Crystal record: PtGe4Se3Te2 (R3m)

This crystal was modelled from SnGe4Se3Te2 (R3m; itself made from GeSe by substitution) by replacing Sn by Pt.

How was it computed?
PBEsol: plane-wave DFT (VASP), gave the structure
PET-OMAD-S: machine-learned potential, relaxed for itself

Computing times, on virtual CPUs of a shared Intel Xeon server
Method | k-points | One run
PBEsol (VASP) | 9×9×9 | 3.6 min on 4 CPUs
PET-OMAD-S | n/a | under 1 s on 1 CPU
One run is the wall time to compute the 10-atom cell from scratch, at fixed geometry with those k-points, plus any analysis of its bands, orbitals and charges, which differs between methods.

A machine-learned potential finds that this structure, once disturbed, distorts and gains at least 26 meV per atom. The density of states is a broadened average over interpolated bands, and can be 20% or more from the value at the Fermi level itself.

What does the calculation predict?
Property | Method and value
Formation energy (eV/atom) | PBEsol gives −0.131, PET-OMAD-S gives −0.154
Volume per atom (Å³) | PBEsol gives 21.89, PET-OMAD-S gives 21.95
Density of states at E_F (states/eV per atom) | PBEsol gives 0.58

It has no band gap in PBEsol.

What is known of its stability?
At 0 K, PET-OMAD-S finds it unstable, with imaginary vibration at the zone centre (down to 27i cm⁻¹).

Where are the atoms?
The crystal is trigonal (R3m). Its primitive cell in POSCAR format:
PtGe4Se3Te2
1.0
-2.0014 3.4665 0
2.0014 3.4665 0
2.0014 -1.1555 -15.778
Ge Se Pt Te
4 3 1 2
Direct
0.0042 0.9979 0.0063
0.5921 0.2039 0.3882
0.3904 0.8048 0.5856
0.2064 0.3968 0.8095
0.1937 0.9031 0.2906
0.9909 0.5046 0.4863
0.6068 0.6966 0.9102
0.8049 0.5976 0.2073
0.4118 0.2941 0.1177
0.7988 0.1006 0.6982